Crystal record: HoPtBi (P42/mmc)

This crystal was modelled from HoPtBi (F-43m) by rearranging the Ho and Bi atoms into a pattern of space group P42/mmc.

The geometry is from PBEsol (VASP, 500 eV cutoff) under symmetry constraints. Values from the machine-learned potential SevenNet-0 follow a separate relaxation.

Computing times, on virtual CPUs of a shared server
Method | k-points | One run
PBEsol (VASP) | 8×8×5 | 6.2 min on 16 CPUs
SevenNet-0 | n/a | under 1 s on 1 CPU
One run is the wall time to compute the 6-atom cell from scratch, at fixed geometry with those k-points, plus any analysis of its bands, orbitals and charges, which differs between methods.

The density of states is a broadened average over interpolated bands, and can be 20% or more from the value at the Fermi level itself. PBEsol: The 4f electrons are frozen in the core as in Lu3+, so there are no 4f levels or moments; without U the 4f levels lie too near the Fermi level. The spins were started parallel, and another order may lie lower.

Property | PBEsol | SevenNet-0
Formation energy (eV/atom) | −0.781 | −0.844
Spin moment per atom (μB) | 1.19 | n/a
Volume per atom (Å³) | 25.48 | 25.90
Bulk modulus (GPa) | n/a | 91
Density of states at E_F (states/eV per atom) | 1.46 | n/a

It has no band gap in PBEsol, and the states at the Fermi level are mainly Ho f. All-electron LDA (VWN) in the program FLEUR has no result, as it didn't converge within the allowed steps.

A sample of this composition has been made, with a cell that fits F-43m (Pavlosiuk et al., 2020).

At 0 K, SevenNet-0 finds no imaginary vibration in a supercell of 48 atoms.

data_HoPtBi
_symmetry_space_group_name_H-M 'P42/mmc'
_symmetry_Int_Tables_number 131
_cell_length_a 4.643
_cell_length_b 4.643
_cell_length_c 7.093
_cell_angle_alpha 90
_cell_angle_beta 90
_cell_angle_gamma 90
loop_
_atom_site_label
_atom_site_fract_x
_atom_site_fract_y
_atom_site_fract_z
Ho1 0 0 0.25
Bi1 0.5 0.5 0.25
Pt1 0.5 0 0